Crystal record: SrLa2TaO6 (R-3)

SrLa2TaO6 was derived from SrLa2RuO6 (R-3; itself made from CaLa2FeO6 by substitution) by replacing Ru by Ta.

VASP relaxed the cell in r2SCAN, with PBE PAW potentials (O, Sr_sv, La, Ta_pv), a 520 eV cutoff, Gaussian smearing of 0.1 eV. A copy was also relaxed with the machine-learned potential SevenNet-l3i5.

Computing times, on virtual CPUs of a shared Intel Xeon server
Method | k-points | One run
r2SCAN (VASP) | 6×6×6 | not given
r2SCAN (GPAW) | 6×6×6 | 13 min on 4 CPUs
LAK (VASP) | 6×6×6 | not given
SevenNet-l3i5 | n/a | under 1 s on 1 CPU
One run is the wall time to compute the 10-atom cell from scratch, at fixed geometry with those k-points, plus any analysis of its bands, orbitals and charges, which differs between methods.

The density of states is a broadened average over interpolated bands, and can be 20% or more from the value at the Fermi level itself.

The crystal is trigonal (R-3). Its primitive cell in extended XYZ format, in Å:
10
Lattice="3.0836 1.7803 4.6661 -3.0836 1.7803 4.6661 0 -3.5606 4.6661" pbc="T T T"
O 1.41 1.655 5.827
O -2.138 0.393 5.827
O 0.728 -2.048 5.827
O -1.41 -1.655 8.171
O -0.728 2.048 8.171
O 2.138 -0.393 8.171
Sr 0 0 6.999
Ta 0 0 0
La 0 0 10.835
La 0 0 3.163

At 0 K, SevenNet-l3i5 finds no imaginary vibration in a supercell of 80 atoms.

Property | Method and value
Formation energy (eV/atom) | r2SCAN gives −3.332, SevenNet-l3i5 gives −3.037
Volume per atom (Å³) | r2SCAN gives 15.37, SevenNet-l3i5 gives 16.03
Bulk modulus (GPa) | SevenNet-l3i5 gives 80
Density of states at E_F (states/eV per atom) | r2SCAN gives 0.48

It has no band gap in r2SCAN. The hybrid HSE06 in the program VASP has no result, as it failed a test of convergence.